Relaxed structures: Cu3PS4

Shear strain was applied to Cu3PS4 between [100] and [001]. The strain is the decrease of the right angle between them, in hundredths of a radian. Only the atoms relaxed in the strained cells.

Cu3PS4 (Pmn21), relaxed in PBEsol:
{"group": "Pmn2_1", "cell": {"a": 7.163, "b": 6.238, "c": 5.99}, "sites": [["Cu", "2a", 0, 0.3481, 0.0961], ["Cu", "4b", 0.2469, 0.1753, 0.5879], ["P", "2a", 0, 0.6739, 0.5983], ["S", "2a", 0, 0.3605, 0.7203], ["S", "2a", 0, 0.6784, 0.2495], ["S", "4b", 0.24, 0.8336, 0.7147]]}

Cu3PS4 (Pmn21), +2.25% shear strain between [100] and [001], relaxed in PBEsol:
{"group": "Pc", "cell": {"a": 5.991, "b": 6.238, "c": 9.233, "beta": 129.15}, "sites": [["Cu", "2a", 0.0974, 0.3479, 0.5011], ["Cu", "2a", 0.3412, 0.1756, 0.2546], ["Cu", "2a", 0.8374, 0.1754, 0.7482], ["P", "2a", 0.5982, 0.3259, 0], ["S", "2a", 0.2489, 0.3218, 0.9995], ["S", "2a", 0.4743, 0.1658, 0.7589], ["S", "2a", 0.7193, 0.3608, 0.4989], ["S", "2a", 0.9527, 0.1664, 0.2389]]}

Cu3PS4 (Pmn21), +4.5% shear strain between [100] and [001], relaxed in PBEsol:
{"group": "Pc", "cell": {"a": 5.992, "b": 6.238, "c": 9.13, "beta": 128.39}, "sites": [["Cu", "2a", 0.0987, 0.3473, 0.5021], ["Cu", "2a", 0.3414, 0.176, 0.2562], ["Cu", "2a", 0.8399, 0.1755, 0.7494], ["P", "2a", 0.598, 0.3257, 0.9999], ["S", "2a", 0.2482, 0.3222, 0.9991], ["S", "2a", 0.474, 0.1651, 0.7579], ["S", "2a", 0.7183, 0.3612, 0.4977], ["S", "2a", 0.9507, 0.1664, 0.2377]]}

Cu3PS4 (Pmn21), +6.75% shear strain between [100] and [001], relaxed in PBEsol:
{"group": "Pc", "cell": {"a": 5.994, "b": 6.238, "c": 9.027, "beta": 127.62}, "sites": [["Cu", "2a", 0.1003, 0.3466, 0.5034], ["Cu", "2a", 0.3417, 0.1765, 0.2579], ["Cu", "2a", 0.8423, 0.1756, 0.7503], ["P", "2a", 0.5977, 0.3254, 0.9999], ["S", "2a", 0.2474, 0.3226, 0.9985], ["S", "2a", 0.4739, 0.1643, 0.757], ["S", "2a", 0.7172, 0.3618, 0.4965], ["S", "2a", 0.9487, 0.1664, 0.2365]]}

Cu3PS4 (Pmn21), +6.75% shear strain between [100] and [001], relaxed in r2SCAN:
{"group": "Pc", "cell": {"a": 6.046, "b": 6.286, "c": 9.105, "beta": 127.63}, "sites": [["Cu", "2a", 0.0995, 0.3472, 0.5033], ["Cu", "2a", 0.3409, 0.1766, 0.2576], ["Cu", "2a", 0.8429, 0.1754, 0.7505], ["P", "2a", 0.5975, 0.325, 0.9997], ["S", "2a", 0.252, 0.3221, 0.9988], ["S", "2a", 0.4763, 0.166, 0.7599], ["S", "2a", 0.7155, 0.3654, 0.4966], ["S", "2a", 0.9446, 0.1683, 0.2336]]}
